Relaxed structures: GeSi7

The amount of Ga in GeSi7 was varied, by putting it in place of one Ge atom in cells of 64 and 32 atoms. In each cell the atoms and the lattice relaxed.

Ga substituting for Ge in GeSi7 (P-43m), 12.5% Ga, relaxed in PBE:
{"group": "P-43m", "cell": {"a": 11.003}, "sites": [["Ga", "1a", 0, 0, 0], ["Ge", "1b", 0.5, 0.5, 0.5], ["Ge", "3c", 0, 0.5, 0.5], ["Ge", "3d", 0, 0, 0.5], ["Si", "4e", 0.1259, 0.1259, 0.1259], ["Si", "4e", 0.3734, 0.3734, 0.6266], ["Si", "12i", 0.0011, 0.2498, 0.2498], ["Si", "12i", 0.1262, 0.3738, 0.3738], ["Si", "12i", 0.1263, 0.1263, 0.6271], ["Si", "12i", 0.2498, 0.2498, 0.5]]}

Ga substituting for Ge in GeSi7 (P-43m), 25% Ga, relaxed in PBE:
{"group": "I-43m", "cell": {"a": 11.003}, "sites": [["Ga", "2a", 0, 0, 0], ["Ge", "6b", 0, 0, 0.5], ["Si", "8c", 0.1261, 0.1261, 0.8739], ["Si", "24g", 0.001, 0.25, 0.75], ["Si", "24g", 0.1261, 0.1261, 0.3731]]}
